MgCdY6Si4 (P4/mmm)

MgCdY6Si4 was built from MgY3Ga2 (P4/mmm) by replacing Ga by Al, then making a 1 + 1 superlattice of Mg and Cd (001) planes, then replacing Al by Si.

The geometry is from PBEsol (our DFT code, 420 eV cutoff) under symmetry constraints. Values from the hybrid HSE06 (our DFT code) and the machine-learned potential MACE-MPA-0 follow a separate relaxation.

Computing times, on virtual CPUs of a shared AMD EPYC server
Method | k-points | One run
PBEsol (our DFT code) | 9×9×2 | 58 s on 1 CPU
MS-PBEl (VASP) | 9×9×2 | not given
r2SCAN (our DFT code) | 9×9×2 | 74 s on 1 CPU
HSE06 (our DFT code) | 9×9×2 | 3.1 min on 8 CPUs
HSE12 (our DFT code) | 9×9×2 | 2.9 min on 8 CPUs
MACE-MPA-0 | n/a | under 1 s on 1 CPU
One run is the wall time to compute the 12-atom cell from scratch, at fixed geometry with those k-points, plus any analysis of its bands, orbitals and charges, which differs between methods.

A machine-learned potential finds that this structure, once disturbed, distorts and gains at least 51 meV per atom. HSE06 tends to make a metal's bands too wide and its moments too large, so a GGA is often nearer to measurement. The density of states is a broadened average over interpolated bands, and can be 20% or more from the value at the Fermi level itself.

The crystal is tetragonal (P4/mmm). Its primitive cell in JSON:
{"lattice_angstrom": [[3.622, 0.0, 0.0], [0.0, 3.622, 0.0], [0.0, 0.0, 20.5984]], "species": ["Cd", "Mg", "Si", "Si", "Si", "Si", "Y", "Y", "Y", "Y", "Y", "Y"], "fractional": [[0.5, 0.5, 0.25], [0.5, 0.5, 0.75], [0.5, 0.5, 0.0826], [0.5, 0.5, 0.5829], [0.5, 0.5, 0.4174], [0.5, 0.5, 0.9171], [0.0, 0.0, 0.0003], [0.0, 0.0, 0.4997], [0.0, 0.0, 0.1586], [0.0, 0.0, 0.6569], [0.0, 0.0, 0.3414], [0.0, 0.0, 0.8431]]}

Formation energy (eV/atom): PBEsol gives −0.457, HSE06 gives −0.441, MACE-MPA-0 gives −0.430
Volume per atom (Å³): PBEsol gives 22.52, HSE06 gives 23.36, MACE-MPA-0 gives 23.36
Density of states within 0.4 eV of E_F (states/eV per atom): PBEsol gives 0.83, HSE06 gives 0.63
Highest phonon at Γ (cm⁻¹): PBEsol gives 232, MACE-MPA-0 gives 239

It has no band gap in PBEsol, and the states at the Fermi level are mainly Y d. It has none in HSE06 or HSE12 either.

At 0 K, PBEsol finds it unstable against strain.